Relaxed structures: CaMo2O4

In CaMo2O4, a fraction x of the Ca atoms was replaced by Ba. Every composition used one cell of 14 atoms with 2 of these sites, and the atoms and the lattice relaxed.

CaMo2O4 (Cmcm), relaxed in HSE06:
{"group": "Cmcm", "cell": {"a": 3.283, "b": 9.416, "c": 10.097}, "sites": [["Ca", "4c", 0, 0.1245, 0.75], ["Mo", "8f", 0, 0.3883, 0.5582], ["O", "4a", 0, 0, 0], ["O", "4c", 0, 0.4494, 0.75], ["O", "8f", 0, 0.2542, 0.1075]]}

BaCaMo4O8 (Amm2), relaxed in r2SCAN+D3(BJ):
{"group": "Amm2", "cell": {"a": 10.165, "b": 3.358, "c": 9.648}, "sites": [["Ba", "2b", 0.5, 0, 0.1208], ["Ca", "2a", 0, 0, 0.8795], ["Mo", "4c", 0.1875, 0, 0.6142], ["Mo", "4c", 0.303, 0, 0.3897], ["O", "2a", 0, 0, 0.5503], ["O", "2b", 0.5, 0, 0.4173], ["O", "4c", 0.139, 0, 0.2573], ["O", "4c", 0.2294, 0, 0.9971], ["O", "4c", 0.3399, 0, 0.7578]]}

BaCaMo4O8 (Amm2), relaxed in HSE06:
{"group": "Amm2", "cell": {"a": 10.148, "b": 3.348, "c": 9.636}, "sites": [["Ba", "2b", 0.5, 0, 0.1207], ["Ca", "2a", 0, 0, 0.8788], ["Mo", "4c", 0.188, 0, 0.6129], ["Mo", "4c", 0.303, 0, 0.3902], ["O", "2a", 0, 0, 0.5516], ["O", "2b", 0.5, 0, 0.4172], ["O", "4c", 0.1402, 0, 0.2567], ["O", "4c", 0.2332, 0, 0.9986], ["O", "4c", 0.3392, 0, 0.7575]]}

BaMo2O4 (Cmcm), relaxed in PBEsol (doubtful: two programs disagree under PBEsol):
{"group": "Cmcm", "cell": {"a": 3.4, "b": 9.785, "c": 10.258}, "sites": [["Ba", "4c", 0, 0.118, 0.75], ["Mo", "8f", 0, 0.3868, 0.5573], ["O", "4a", 0, 0, 0], ["O", "4c", 0, 0.418, 0.75], ["O", "8f", 0, 0.2446, 0.0942]]}

BaMo2O4 (Cmcm), relaxed in r2SCAN+D3(BJ):
{"group": "Cmcm", "cell": {"a": 3.424, "b": 9.803, "c": 10.324}, "sites": [["Ba", "4c", 0, 0.1202, 0.75], ["Mo", "8f", 0, 0.3877, 0.5567], ["O", "4a", 0, 0, 0], ["O", "4c", 0, 0.4198, 0.75], ["O", "8f", 0, 0.2448, 0.094]]}

BaMo2O4 (Cmcm), relaxed in HSE06:
{"group": "Cmcm", "cell": {"a": 3.413, "b": 9.785, "c": 10.276}, "sites": [["Ba", "4c", 0, 0.1205, 0.75], ["Mo", "8f", 0, 0.3886, 0.5567], ["O", "4a", 0, 0, 0], ["O", "4c", 0, 0.4199, 0.75], ["O", "8f", 0, 0.2447, 0.0933]]}
